Crystal record: In3GaAs2Sb2 (Fmm2)

This crystal was modelled from In2PSb (P-4m2; itself made from In2PAs by substitution) by replacing P by As, then replacing 25% of the In by Ga in an ordered pattern.

PBE: plane-wave DFT, gave the structure
PET-MAD-S 1.6: machine-learned potential, relaxed for itself
r2SCAN: meta-GGA DFT, relaxed for itself

Computing times, on virtual CPUs of a shared Intel Xeon (Granite Rapids) server
Method | k-points | One run
PBE | 5×5×5 | 2 min on 1 CPU
r2SCAN | 5×5×5 | 1.8 min on 1 CPU
PET-MAD-S 1.6 | n/a | under 1 s on 1 CPU
One run is the wall time to compute the 8-atom cell from scratch, at fixed geometry with those k-points, plus any analysis of its bands, orbitals and charges, which differs between methods.

The hardness isn't simulated, but is estimated as 0.151 times the shear modulus, by Teter's empirical rule. In tests on known covalent crystals, that was typically within 20% of the measured hardness, and at times 50% off. It leaves out the hardening of real samples by alloying, dopants and other defects.

Orthorhombic, Fmm2 (No. 42), with a = 8.889 Å, b = 8.939 Å, c = 12.615 Å
As 8d (0.238, 0, 0.0042)
Ga 4a (0, 0, 0.1156)
In 4a (0, 0, 0.6187), 8b (1/4, 1/4, 0.3837)
Sb 8c (0, 0.237, 0.2450)

Property | PBE | PET-MAD-S 1.6 | r2SCAN
Formation energy (eV/atom) | −0.172 | −0.284 | −0.291
Volume per atom (Å³) | 31.32 | 30.02 | 30.17
Bulk modulus (GPa) | 44 | 50 | 52
Vickers hardness estimate (GPa) | 3.6 | 3.8 | 4.1
Shear modulus (GPa) | 24 | 25 | 27
Debye temperature from elasticity (K) | 221 | 226 | 237

It has no band gap in PBE. The hybrid B3LYP in a DFT program has no result, as its electronic state failed the program's own checks.

At 0 K, PBE finds no imaginary vibration at the zone centre. Its PBE energy of mixing from In2AsSb and Ga2AsSb in the P-4m2 structure is +6 meV/atom.